Relaxed structures: Ti4Mo

In Ti4Mo, every Ti atom was replaced by Zr, Nb or Ta. Each began in the structure of Ti4Mo, and the atoms and the lattice relaxed within its symmetry.

Zr4Mo (I4/m), relaxed in PBEsol:
{"group": "I4/m", "cell": {"a": 7.812, "c": 3.373}, "sites": [["Mo", "2a", 0, 0, 0], ["Zr", "8h", 0.088, 0.724, 0.5]]}

Zr4Mo (I4/m), held on the lattice of Ti4Mo, relaxed in r2SCAN:
{"group": "I4/m", "cell": {"a": 7.246, "c": 3.202}, "sites": [["Mo", "2a", 0, 0, 0], ["Zr", "8h", 0.0891, 0.7143, 0.5]]}

Zr4Mo (I4/m), held on the lattice of Ti4Mo, relaxed in PBEsol:
{"group": "I4/m", "cell": {"a": 7.156, "c": 3.168}, "sites": [["Mo", "2a", 0, 0, 0], ["Zr", "8h", 0.0902, 0.7121, 0.5]]}
